Relaxed structures: SrAl2HfO6

Hydrostatic pressure was applied to SrAl2HfO6. The atoms and the lattice relaxed at each pressure.

SrAl2HfO6 (P4/mmm), unstable to distortion according to a learned potential, relaxed in PBE (GPAW):
{"group": "P4/mmm", "cell": {"a": 3.718, "c": 7.455}, "sites": [["Al", "2g", 0, 0, 0.2456], ["Hf", "1c", 0.5, 0.5, 0], ["O", "1a", 0, 0, 0], ["O", "1b", 0, 0, 0.5], ["O", "4i", 0, 0.5, 0.2162], ["Sr", "1d", 0.5, 0.5, 0.5]]}

SrAl2HfO6 (P4/mmm), at 1.5 GPa, relaxed in PBE (GPAW):
{"group": "P4/mmm", "cell": {"a": 3.709, "c": 7.435}, "sites": [["Al", "2g", 0, 0, 0.2459], ["Hf", "1c", 0.5, 0.5, 0], ["O", "1a", 0, 0, 0], ["O", "1b", 0, 0, 0.5], ["O", "4i", 0, 0.5, 0.2165], ["Sr", "1d", 0.5, 0.5, 0.5]]}

SrAl2HfO6 (P4/mmm), at 3 GPa, relaxed in PBE (GPAW):
{"group": "P4/mmm", "cell": {"a": 3.7, "c": 7.416}, "sites": [["Al", "2g", 0, 0, 0.2462], ["Hf", "1c", 0.5, 0.5, 0], ["O", "1a", 0, 0, 0], ["O", "1b", 0, 0, 0.5], ["O", "4i", 0, 0.5, 0.2168], ["Sr", "1d", 0.5, 0.5, 0.5]]}

SrAl2HfO6 (P4/mmm), at 6 GPa, relaxed in PBE (GPAW):
{"group": "P4/mmm", "cell": {"a": 3.683, "c": 7.38}, "sites": [["Al", "2g", 0, 0, 0.2467], ["Hf", "1c", 0.5, 0.5, 0], ["O", "1a", 0, 0, 0], ["O", "1b", 0, 0, 0.5], ["O", "4i", 0, 0.5, 0.2172], ["Sr", "1d", 0.5, 0.5, 0.5]]}
